Relaxed structures: Si3GeSn2

The amount of P in Si3GeSn2 was varied, by putting it in place of one Sn atom (next to 4 Si) in cells of 24 and 12 atoms. In each cell the atoms and the lattice relaxed.

P substituting for Sn (next to 4 Si) in Si3GeSn2 (P3m1), 12.5% P, relaxed in PBE (VASP):
{"group": "P3m1", "cell": {"a": 8.291, "c": 10.102}, "sites": [["Ge", "1c", "2/3", "1/3", 0.8344], ["Ge", "3d", 0.1623, 0.3247, 0.817], ["P", "1a", 0, 0, 0.4989], ["Si", "1a", 0, 0, 0.2616], ["Si", "1b", "1/3", "2/3", 0.1692], ["Si", "1c", "2/3", "1/3", 0.5951], ["Si", "3d", 0.0011, 0.5006, 0.2393], ["Si", "3d", 0.1567, 0.3134, 0.5791], ["Si", "3d", 0.3307, 0.1654, 0.1861], ["Sn", "1b", "1/3", "2/3", 0.9043], ["Sn", "3d", 0.3284, 0.1642, 0.927], ["Sn", "3d", 0.5014, 0.0028, 0.497]]}

P substituting for Sn (next to 4 Si) in Si3GeSn2 (P3m1), 25% P, relaxed in PBE (VASP):
12
Lattice="2.0681 -3.582 0 -4.1361 0 0 0 0 -19.696" pbc="T T T"
Sn 0 -2.388 -19.152
Ge -2.068 -1.194 -18.12
Si -2.068 -1.194 -15.719
Sn 0 0 -14.765
Si 0 0 -12.132
Si 0 -2.388 -11.445
Sn 0 -2.388 -8.816
Ge -2.068 -1.194 -7.808
Si -2.068 -1.194 -5.404
P 0 0 -4.967
Si 0 0 -2.689
Si 0 -2.388 -2.085
